Relaxed structures: CoNi2

The outermost plane of Ni on both faces of a (001) film of CoNi2 was replaced by Si, Ru or Pt. The film has 12 atoms in its cell. They relaxed, at the in-plane lattice that an earlier step gave it.

A (001) film of CoNi2, about 10 Å thick, spin-polarized, relaxed in PBEsol:
12
Lattice="3.4749 0 0 0 3.4749 0 0 0 21.6725" pbc="T T F"
Co 0 1.737 6.544
Ni 1.737 0 6.574
Ni 0 0 8.237
Ni 1.737 1.737 8.223
Ni 1.737 0 9.98
Co 0 1.737 10.015
Ni 0 0 11.693
Co 1.737 1.737 11.658
Ni 1.737 0 13.435
Ni 0 1.737 13.45
Ni 0 0 15.099
Co 1.737 1.737 15.128

A (001) film of CoNi2, about 10 Å thick, with Si for the outermost Ni, spin-polarized, relaxed in PBEsol:
12
Lattice="3.4749 0 0 0 3.4749 0 0 0 21.5839" pbc="T T F"
Co 0 1.737 6.424
Si 1.737 0 6.601
Ni 0 0 8.2
Ni 1.737 1.737 8.19
Co 0 1.737 9.947
Ni 1.737 0 9.967
Ni 0 0 11.617
Co 1.737 1.737 11.637
Ni 1.737 0 13.384
Ni 0 1.737 13.394
Si 0 0 14.983
Co 1.737 1.737 15.16

A (001) film of CoNi2, about 10 Å thick, with Ru for the outermost Ni, spin-polarized, relaxed in PBEsol:
12
Lattice="3.4749 0 0 0 3.4749 0 0 0 21.5839" pbc="T T F"
Ru 1.737 0 6.313
Co 0 1.737 6.474
Ni 0 0 8.202
Ni 1.737 1.737 8.187
Ni 1.737 0 9.959
Co 0 1.737 9.954
Ni 0 0 11.625
Co 1.737 1.737 11.63
Ni 1.737 0 13.382
Ni 0 1.737 13.397
Co 1.737 1.737 15.11
Ru 0 0 15.271

A (001) film of CoNi2, about 10 Å thick, with Pt for the outermost Ni, spin-polarized, relaxed in PBEsol:
12
Lattice="3.4749 0 0 0 3.4749 0 0 0 21.5839" pbc="T T F"
Pt 1.737 0 6.334
Co 0 1.737 6.399
Ni 0 0 8.202
Ni 1.737 1.737 8.19
Ni 1.737 0 9.933
Co 0 1.737 9.966
Co 1.737 1.737 11.618
Ni 0 0 11.651
Ni 1.737 0 13.382
Ni 0 1.737 13.394
Co 1.737 1.737 15.185
Pt 0 0 15.25
